Relaxed structures: Al3PAs2

One point defect at a time was put into Al3PAs2: Al-on-As antisite (site 1 of 3); As vacancy (site 2 of 3); Li interstitial. The perfect cell has 24 atoms. Its lattice was held, and the atoms relaxed.

A neutral Al-on-As antisite (site 1 of 3) in Al3PAs2 (C222), 24-atom cell, spin-polarized, relaxed in PBE (GPAW):
24
Lattice="0.0006 -8.004 0 -8.004 0.0006 0 2.0009 2.0009 -8.4868" pbc="T T T"
P -0.002 -0.004 -8.482
Al -5.894 -4.06 -7.065
Al -6.031 -0.018 -7.125
Al -1.977 0.02 -7.105
Al -2.108 -3.987 -7.023
As -6 -2.011 -5.706
As -5.983 -6.054 -5.626
As -2.02 -6.013 -5.627
As -2.029 -1.958 -5.622
Al 0.031 -1.977 -4.25
Al -3.991 -5.983 -4.163
Al -0.008 -6.04 -4.206
Al -4.047 -1.991 -4.206
P -4.047 -3.965 -2.857
P 0.053 -0.026 -2.853
As 0.006 -3.988 -2.828
As -3.988 0.006 -2.753
Al -2.078 -3.885 -1.497
Al -1.882 -0.121 -1.46
Al -5.968 -4.035 -1.418
Al -6.039 0.039 -1.401
P -5.997 -6.001 -0.028
Al -2.034 -5.977 -0.027
As -6.002 -2.001 -0.026

A neutral As vacancy (site 2 of 3) in Al3PAs2 (C222), 24-atom cell, spin-polarized, relaxed in PBE (GPAW):
23
Lattice="0.0006 -8.004 0 -8.004 0.0006 0 2.0009 2.0009 -8.4868" pbc="T T T"
P -3.948 -4.006 -8.476
As 0.168 -4.064 -8.396
As -4.171 0.055 -8.424
Al -1.961 -4.016 -7.121
Al -2.041 -0.008 -7.15
Al -5.762 -4.13 -6.887
Al -6.264 0.139 -6.941
As -2.014 -6.016 -5.69
As -1.997 -2.005 -5.658
As -5.99 -1.987 -5.626
Al 0.129 -6.244 -4.428
Al -4.14 -5.742 -4.374
Al -3.994 -1.96 -4.166
Al 0.014 -2.041 -4.195
As 0.062 -4.17 -2.92
As -4.056 0.17 -2.891
P -3.998 -3.936 -2.753
P 0.004 -0.053 -2.839
Al -1.985 0.005 -1.459
Al -6.007 -4.018 -1.37
Al -1.956 -4.047 -1.414
Al -6.056 0.053 -1.414
P -2.066 -2.004 -0.075

A neutral Li interstitial in Al3PAs2 (C222), 24-atom cell, relaxed in PBE (GPAW):
25
Lattice="0.0006 -8.004 0 -8.004 0.0006 0 2.0009 2.0009 -8.4868" pbc="T T T"
Li 0.04 -6.066 -7.108
Al -5.894 -4.035 -7.141
Al -2.04 -4.029 -7.141
Al -5.959 -0.106 -7.131
Al -1.969 -0.109 -7.135
As -5.938 -6.068 -5.664
As -1.998 -6.068 -5.672
As -5.97 -2.073 -5.667
As -1.966 -2.07 -5.664
Al 0.033 -6.104 -4.184
Al -3.966 -6.019 -4.167
Al -3.968 -2.1 -4.228
Al 0.034 -2.028 -4.225
As 0.033 -4.056 -2.817
P -3.975 -4.049 -2.836
As -3.974 -0.071 -2.822
P 0.049 -0.073 -2.849
Al -2.029 -3.977 -1.468
Al -1.901 -0.123 -1.49
Al -5.916 -4.124 -1.441
Al -6.025 0 -1.44
As -1.966 -6.038 -0.075
As -5.966 -2.064 -0.076
P -5.967 -6.064 -0.049
P -1.96 -2.063 -0.025
